Relaxed structures: Ca3Pt2Ge3

One point defect at a time was put into Ca3Pt2Ge3: Ge vacancy (9-fold site); Pt interstitial. The perfect cell has 32 atoms. Its lattice was held, and the atoms relaxed.

A neutral Ge vacancy (9-fold site) in Ca3Pt2Ge3 (P21/m), 32-atom cell, relaxed in r2SCAN (doubtful: the result may have an error that comes from the set-up or the analysis):
31
Lattice="-2.1828 5.3062 0 6.5492 5.3065 0 0 0 -14.5273" pbc="T T T"
Ge 0.051 1.301 -13.987
Ge 2.132 6.629 -14.017
Pt 4.366 7.419 -13.257
Pt 2.178 2.153 -13.034
Ca -0.001 4.428 -12.965
Ca 4.382 4.373 -12.976
Ca -0.248 1.649 -10.895
Ge 2.186 3.55 -10.895
Ca 2.326 6.75 -10.895
Pt 2.178 2.153 -8.757
Ca -0.001 4.428 -8.825
Ca 4.382 4.373 -8.815
Pt 4.366 7.419 -8.534
Ge 0.051 1.301 -7.804
Ge 2.132 6.629 -7.774
Ge 2.193 3.946 -6.751
Ge 4.369 9.309 -6.726
Pt 0.008 3.15 -5.814
Pt 2.188 8.439 -5.807
Ca 0.003 6.199 -5.611
Ca 4.373 6.206 -5.629
Ge -0.006 1.777 -3.632
Ca 2.196 3.877 -3.632
Ge 2.198 7.052 -3.632
Ca 4.363 9.195 -3.632
Ca 0.003 6.199 -1.653
Ca 4.373 6.206 -1.635
Pt 2.188 8.439 -1.457
Pt 0.008 3.15 -1.45
Ge 2.193 3.946 -0.513
Ge 4.369 9.309 -0.538

A neutral Ge vacancy (9-fold site) in Ca3Pt2Ge3 (P21/m), 32-atom cell, relaxed in PBEsol (doubtful: the result may have an error that comes from the set-up or the analysis):
31
Lattice="-2.1748 5.2563 0 6.5275 5.2575 0 0 0 -14.3961" pbc="T T T"
Ge 0.05 1.296 -13.878
Ge 2.126 6.554 -13.894
Pt 4.352 7.363 -13.126
Pt 2.173 2.141 -12.913
Ca 4.376 4.34 -12.848
Ca -0.013 4.393 -12.831
Ca -0.241 1.615 -10.797
Ge 2.181 3.531 -10.797
Ca 2.332 6.693 -10.797
Ca -0.013 4.393 -8.763
Pt 2.173 2.141 -8.681
Ca 4.376 4.34 -8.746
Pt 4.352 7.363 -8.468
Ge 0.05 1.296 -7.717
Ge 2.126 6.554 -7.7
Ge 2.183 3.915 -6.704
Ge 4.355 9.232 -6.667
Pt 0.006 3.109 -5.765
Pt 2.182 8.351 -5.76
Ca 0.006 6.132 -5.559
Ca 4.355 6.142 -5.58
Ge -0.007 1.754 -3.599
Ca 2.19 3.838 -3.599
Ge 2.191 6.978 -3.599
Ca 4.343 9.108 -3.599
Ca 0.006 6.132 -1.639
Ca 4.355 6.142 -1.618
Pt 0.006 3.109 -1.433
Pt 2.182 8.351 -1.438
Ge 2.183 3.915 -0.494
Ge 4.355 9.232 -0.531

A neutral Pt interstitial in Ca3Pt2Ge3 (P21/m), 32-atom cell, relaxed in r2SCAN:
33
Lattice="-2.1828 5.3062 0 6.5492 5.3065 0 0 0 -14.5273" pbc="T T T"
Ge -0.048 1.468 -13.993
Ge 2.217 6.631 -13.921
Pt 2.183 2.204 -13.013
Pt 4.35 7.494 -13.027
Ca -0.013 4.44 -12.856
Ca 4.378 4.429 -12.899
Ca -0.004 1.466 -10.895
Ge 2.188 3.615 -10.895
Ca 2.174 6.76 -10.895
Ge 4.351 8.903 -10.895
Ca -0.013 4.44 -8.935
Ca 4.378 4.429 -8.892
Pt 2.183 2.204 -8.778
Pt 4.35 7.494 -8.764
Ge 2.217 6.631 -7.869
Ge -0.048 1.468 -7.798
Ge 2.173 3.959 -6.772
Ge 4.384 9.216 -6.752
Ca -0.009 6.242 -6.038
Pt 2.194 8.388 -5.87
Pt -0.002 3.11 -5.723
Ca 4.373 6.137 -5.681
Ge 0.106 1.616 -3.632
Ca 2.344 3.684 -3.632
Pt 0.011 5.379 -3.632
Ge 2.13 6.827 -3.632
Ca 4.208 8.994 -3.632
Ca 4.373 6.137 -1.583
Pt -0.002 3.11 -1.541
Pt 2.194 8.388 -1.393
Ca -0.009 6.242 -1.226
Ge 2.173 3.959 -0.492
Ge 4.384 9.216 -0.512

A neutral Pt interstitial in Ca3Pt2Ge3 (P21/m), 32-atom cell, relaxed in PBEsol:
33
Lattice="-2.1748 5.2563 0 6.5275 5.2575 0 0 0 -14.3961" pbc="T T T"
Ge -0.048 1.451 -13.881
Ge 2.207 6.556 -13.8
Pt 2.176 2.192 -12.899
Pt 4.334 7.436 -12.911
Ca 4.363 4.396 -12.783
Ca -0.013 4.408 -12.739
Ca -0.002 1.459 -10.797
Ge 2.181 3.6 -10.797
Ca 2.165 6.706 -10.797
Ge 4.336 8.835 -10.797
Ca -0.013 4.408 -8.855
Ca 4.363 4.396 -8.811
Pt 2.176 2.192 -8.695
Pt 4.334 7.436 -8.683
Ge 2.207 6.556 -7.794
Ge -0.048 1.451 -7.713
Ge 2.161 3.937 -6.711
Ge 4.377 9.152 -6.692
Ca -0.009 6.194 -5.973
Pt 2.188 8.299 -5.825
Pt 0 3.087 -5.655
Ca 4.361 6.079 -5.625
Ge 0.12 1.582 -3.599
Ca 2.368 3.632 -3.599
Pt 0.012 5.238 -3.599
Ge 2.115 6.725 -3.599
Ca 4.16 8.898 -3.599
Ca 4.361 6.079 -1.573
Pt 0 3.087 -1.543
Pt 2.188 8.299 -1.373
Ca -0.009 6.194 -1.225
Ge 2.161 3.937 -0.487
Ge 4.377 9.152 -0.506
